V6W6Fe (R-3m)

The starting structure is that of Fe7Mo6 (R-3m), with the Fe on one of its sites replaced by V, and Mo replaced by W.

VASP relaxed the atoms and the lattice in PBE, with PBE PAW potentials (V_pv, Fe_pv, W_sv), a 520 eV cutoff, Gaussian smearing of 0.1 eV and 6×6×6 k-points along the computed cell's own vectors. The spins are collinear and spin–orbit coupling is left out, so no moment has an orbital part. An atom's moment is the part within a sphere round it, so the atoms' moments needn't add up to the cell's. In a test, such moments on V to Ni lay typically 0.2 to 0.4 μB from measured ordered moments. In a test, a search of spin orders like the one below ended with antiparallel spins for three in four known antiferromagnets, and with parallel ones for seven in eight ferromagnets.

Computing times, on virtual CPUs of a shared Intel Xeon server
Method | k-points | Work | Runs | Total CPU time
PBE (VASP) | 6×6×6 | 1 cell of 26 atoms, relaxed | 9 | 21 h
A total includes any relaxation, mostly from another method's geometry, and further runs for band edges, spin states, other properties or references, whose cells and meshes can differ.

The PBE formation energy is against the pure elements, each relaxed by the same method, and has no fitted corrections. In a test on known compounds, such values lay typically 0.05 eV per atom from measured enthalpies, and over 0.18 in one case of ten. It doesn't show whether the crystal is stable against other compounds.

The crystal is trigonal (R-3m). Its 26-atom cell in POSCAR format:
V6W6Fe
1.0
-2.4578 4.2571 0
2.4578 4.2571 0
-2.4578 1.419 -17.9919
V Fe W
12 2 12
Direct
0.0939 0.2004 0.6119
0.0939 0.7057 0.6119
0.9061 0.7943 0.8881
0.4115 0.7943 0.8881
0.5885 0.7057 0.6119
0.9061 0.2996 0.8881
0.0939 0.7004 0.1119
0.0939 0.2057 0.1119
0.9061 0.2943 0.3881
0.4115 0.2943 0.3881
0.5885 0.2057 0.1119
0.9061 0.7996 0.3881
0 0 0
0 0.5 0.5
0.3504 0.3248 0.9745
0.167 0.9165 0.7496
0.5468 0.2266 0.6798
0.6496 0.1752 0.5255
0.4532 0.2734 0.8202
0.833 0.5835 0.7504
0.3504 0.8248 0.4745
0.167 0.4165 0.2496
0.5468 0.7266 0.1798
0.6496 0.6752 0.0255
0.4532 0.7734 0.3202
0.833 0.0835 0.2504

Spin moments in μB, in the same order of atoms:
PBE: −0.02 −0.02 0.02 0.02 −0.02 0.02 0.02 0.02 −0.02 −0.02 0.02 −0.02 1.12 −1.12 0.10 0.00 0.01 −0.10 −0.01 0.00 −0.10 0.00 −0.01 0.10 0.01 0.00

Property | Method and value
Net spin moment of the 26-atom cell | PBE gives 0.00 μB
Formation energy | PBE gives 0.013 eV/atom
Volume | PBE gives 14.48 Å³ per atom

In PBE the state given has antiparallel spins that cancel, and no gap or one of under 0.1 eV. Its spins started with sizes of 3 μB on Fe. The cell was doubled to hold this order. The crystal was first relaxed from a start with parallel spins, and two other patterns of signs were then tried at that geometry. The lower lay 6 meV per atom of Fe below the first state, so it was relaxed in its turn and is the one given. The first had parallel spins, with a net moment of 3.01 μB for this cell. So small a difference leaves the true order open. The relaxation kept the symmetry of the atoms and their starting spins. Any distortions of under 0.02 Å were then averaged out.